Relaxed structures: AlSb

One point defect at a time was put into strained AlSb: Sb-on-Al antisite; Sb vacancy; Sb interstitial. The perfect cell has 32 atoms. Its lattice was held, and the atoms relaxed.

AlSb (Cmc21), under +1.2% of biaxial strain in the (11-20) plane, relaxed in PBE (VASP):
{"group": "Cmc2_1", "cell": {"a": 4.364, "b": 7.702, "c": 7.32}, "sites": [["Al", "4a", 0, 0.3332, 0.0011], ["Sb", "4a", 0, 0.3354, 0.374]]}

A neutral Sb-on-Al antisite in AlSb (Cmc21), under +1.2% of biaxial strain in the (11-20) plane, 32-atom cell, relaxed in PBE (VASP):
32
Lattice="-7.32 7.7022 0 -7.32 -7.7022 0 7.32 0 8.7277" pbc="T T T"
Sb -6.389 2.555 0.008
Al -10.992 -1.287 2.182
Sb -6.669 -1.296 2.182
Sb -3.66 -1.26 2.182
Sb -10.093 1.271 2.182
Al -7.378 1.297 2.182
Al 0.061 1.332 2.182
Sb -2.616 1.558 2.182
Sb -6.41 6.445 2.182
Al -3.672 -5.192 4.396
Al -7.398 -2.59 4.403
Al 0.064 -2.586 4.384
Sb -6.389 2.555 4.356
Al -3.674 2.615 4.396
Sb 0.937 2.596 4.389
Sb -2.787 5.152 4.395
Sb -2.627 -2.726 4.533
Sb -6.392 -1.263 6.523
Al -3.678 -1.271 6.522
Sb -2.726 1.25 6.514
Al -7.325 1.28 6.546
Al -0.005 1.28 6.546
Sb -2.726 -6.453 6.578
Sb 0.928 -1.263 6.568
Al 3.642 -1.271 6.57
Sb -2.627 4.976 8.558
Sb 0.937 -5.106 8.702
Sb -2.787 -2.55 8.697
Al -0.078 -2.59 8.688
Al -3.672 2.511 8.695
Al 3.646 2.615 8.696
Al 0.064 5.116 8.708

A neutral Sb vacancy in AlSb (Cmc21), under +1.2% of biaxial strain in the (11-20) plane, 32-atom cell, spin-polarized, relaxed in PBE (VASP):
31
Lattice="-7.32 7.7022 0 -7.32 -7.7022 0 7.32 0 8.7277" pbc="T T T"
Sb -6.438 -5.062 0.014
Sb -10.095 -2.547 0.029
Al -11.037 2.531 0.02
Sb -6.414 2.553 0.025
Al -7.381 -2.499 0.672
Al -11.124 -1.29 2.182
Al -2.908 -1.288 2.182
Al -7.339 1.147 2.182
Sb -10.085 1.233 2.182
Al 0.044 1.281 2.182
Sb -2.71 1.368 2.182
Sb -6.52 6.385 2.182
Al -7.381 -2.499 3.692
Al -3.717 -5.171 4.344
Sb -6.414 2.553 4.339
Sb 0.882 2.641 4.349
Sb -2.775 5.155 4.335
Al -3.695 2.595 4.393
Sb -2.707 -2.637 4.461
Al 0.031 -2.58 4.525
Sb -6.457 -1.309 6.232
Sb -2.74 -6.417 6.541
Al -3.734 -1.239 6.547
Al 3.586 -1.239 6.545
Al -7.317 1.273 6.537
Sb -2.74 1.285 6.55
Al 0.003 1.273 6.555
Sb 0.863 -1.309 6.86
Sb 4.613 -2.637 8.631
Al 0.031 5.122 8.567
Al 3.625 2.595 8.699

A neutral Sb interstitial in AlSb (Cmc21), under +1.2% of biaxial strain in the (11-20) plane, 32-atom cell, relaxed in PBE (VASP):
33
Lattice="-7.32 7.7022 0 -7.32 -7.7022 0 7.32 0 8.7277" pbc="T T T"
Al -7.347 5.129 0.049
Sb -5.918 -2.82 1.961
Al -10.991 -1.243 2.148
Sb -10.141 1.339 2.124
Sb -2.704 1.332 2.126
Al 0.014 1.306 2.132
Al -3.574 -1.248 2.191
Al -7.447 1.59 2.203
Sb -6.401 6.465 2.195
Sb -5.947 -0.284 3.335
Al -3.728 -5.09 4.319
Al -3.694 2.601 4.306
Sb -2.737 5.152 4.307
Al -7.346 -2.672 4.361
Sb -2.714 -2.563 4.369
Al -0.018 -2.371 4.447
Sb 0.875 2.453 4.436
Sb -6.421 2.825 4.404
Al -7.377 1.171 6.338
Sb -2.767 -6.408 6.468
Al 3.67 -1.255 6.508
Al -3.731 -1.244 6.478
Sb -2.806 1.298 6.508
Sb -6.445 -1.361 6.552
Al -0.096 1.243 6.623
Sb 0.944 -1.222 6.653
Sb 0.85 -5.317 8.526
Al -0.139 -2.781 8.546
Sb -2.822 -2.553 8.669
Sb 4.583 -2.557 8.684
Al -3.759 2.62 8.665
Sb 0.918 2.616 8.704
Al 3.645 2.58 8.673
